Crystal record: CuAlO2 (I-42d)

CuAlO2 was built from CuAlS2 (I-42d) by replacing S by O.

How was it computed?
The geometry is from PBE (GPAW, 800 eV cutoff) under symmetry constraints. Values from the machine-learned potential SevenNet-l3i5 and PBE+D3(BJ) (VASP) follow a separate relaxation.

Computing times, on virtual CPUs of a shared server
Method | k-points | One run
PBE (GPAW) | 13×13×13 | 3.3 min on 8 CPUs
PBE+D3(BJ) (VASP) | 13×13×13 | not given
rSCAN (VASP) | 13×13×13 | not given
SevenNet-l3i5 | n/a | under 1 s on 1 CPU
One run is the wall time to compute the 8-atom cell from scratch, at fixed geometry with those k-points, plus any analysis of its bands, orbitals and charges, which differs between methods.

A machine-learned potential finds that this structure, once disturbed, distorts and gains at least 16 meV per atom. The density of states is a broadened average over interpolated bands, and can be 20% or more from the value at the Fermi level itself. The orbitals' densities at the program's own Fermi level add up to more than the PBE density of states. Two such values in three are over 10% too low, and some by half.

What does the calculation predict?
Method | Formation energy (eV/atom) | Volume per atom (Å³) | Density of states at E_F (states/eV per atom)
PBE | −1.831 | 11.40 | 0.11
SevenNet-l3i5 | −1.864 | 11.37 | n/a
PBE+D3(BJ) | −1.901 | 11.01 | 0.10

It has no band gap in PBE, and the states at the Fermi level are mainly Cu d.

What has been measured?
A sample of this composition has been made, with a cell that fits R-3m (Kang et al., 2024).

What is known of its stability?
At 0 K, SevenNet-l3i5 finds it unstable, with imaginary vibration at the zone centre (down to 89i cm⁻¹).

Where are the atoms?
The crystal is tetragonal, I-42d (No. 122), with a = 4.612 Å, c = 8.577 Å. Its sites are Al 4b (0, 0, 1/2); O 8d (1/4, 0.185, 0.375); Cu 4a (0, 0, 0).